Relaxed structures: Cs4Au6S5

A uniaxial stress strained Cs4Au6S5 along [11-20]. Positive strain is tensile. The atoms and the rest of the lattice relaxed, so that the only stress is the imposed one.

Cs4Au6S5 (P31m), relaxed in PBEsol (Quantum ESPRESSO):
{"group": "P31m", "cell": {"a": 10.214, "c": 5.318}, "sites": [["Au", "6d", 0.1702, 0.4532, 0.9234], ["Cs", "1a", 0, 0, 0.158], ["Cs", "3c", 0, 0.5927, 0.4503], ["S", "2b", "1/3", "2/3", 0.1481], ["S", "3c", 0, 0.2459, 0.6954]]}

Cs4Au6S5 (P31m), -0.5% uniaxial strain along [11-20], relaxed in PBEsol (Quantum ESPRESSO):
{"group": "Cm", "cell": {"a": 10.161, "b": 17.728, "c": 5.33, "beta": 90.16}, "sites": [["Au", "4b", 0.1881, 0.3585, 0.924], ["Au", "4b", 0.3679, 0.085, 0.9223], ["Au", "4b", 0.4436, 0.2731, 0.9245], ["Cs", "2a", 0.0012, 0, 0.1557], ["Cs", "2a", 0.0936, 0.5, 0.4505], ["Cs", "4b", 0.2029, 0.2037, 0.4511], ["S", "2a", 0.2464, 0, 0.6916], ["S", "4b", 0.3775, 0.3766, 0.696], ["S", "4b", 0.4994, 0.1664, 0.1492]]}

Cs4Au6S5 (P31m), -1% uniaxial strain along [11-20], relaxed in PBEsol (Quantum ESPRESSO):
{"group": "Cm", "cell": {"a": 10.11, "b": 17.762, "c": 5.342, "beta": 90.31}, "sites": [["Au", "4b", 0.188, 0.3585, 0.9246], ["Au", "4b", 0.3675, 0.0848, 0.921], ["Au", "4b", 0.4437, 0.2727, 0.9254], ["Cs", "2a", 0.0025, 0, 0.154], ["Cs", "2a", 0.094, 0.5, 0.4504], ["Cs", "4b", 0.2023, 0.2038, 0.4518], ["S", "2a", 0.2465, 0, 0.6884], ["S", "4b", 0.3781, 0.3762, 0.6969], ["S", "4b", 0.4988, 0.1661, 0.1498]]}

Cs4Au6S5 (P31m), -1.5% uniaxial strain along [11-20], relaxed in PBEsol (Quantum ESPRESSO):
{"group": "Cm", "cell": {"a": 10.058, "b": 17.798, "c": 5.357, "beta": 90.49}, "sites": [["Au", "4b", 0.1879, 0.3586, 0.9252], ["Au", "4b", 0.3672, 0.0847, 0.9197], ["Au", "4b", 0.4438, 0.2724, 0.9264], ["Cs", "2a", 0.0038, 0, 0.1519], ["Cs", "2a", 0.0946, 0.5, 0.4505], ["Cs", "4b", 0.2018, 0.204, 0.4525], ["S", "2a", 0.2467, 0, 0.685], ["S", "4b", 0.3787, 0.3759, 0.698], ["S", "4b", 0.4982, 0.1658, 0.1504]]}

Cs4Au6S5 (P31m), -1.5% uniaxial strain along [11-20], other dimensions held, relaxed in PBEsol (Quantum ESPRESSO):
{"group": "Cm", "cell": {"a": 10.061, "b": 17.691, "c": 5.316, "beta": 90.0}, "sites": [["Au", "4b", 0.188, 0.3588, 0.0751], ["Au", "4b", 0.3672, 0.0849, 0.0789], ["Au", "4b", 0.4437, 0.2729, 0.0739], ["Cs", "2a", 0.0028, 0, 0.8452], ["Cs", "2a", 0.0958, 0.5, 0.5506], ["Cs", "4b", 0.2012, 0.2033, 0.5476], ["S", "2a", 0.247, 0, 0.3153], ["S", "4b", 0.379, 0.3765, 0.3059], ["S", "4b", 0.498, 0.1661, 0.8469]]}
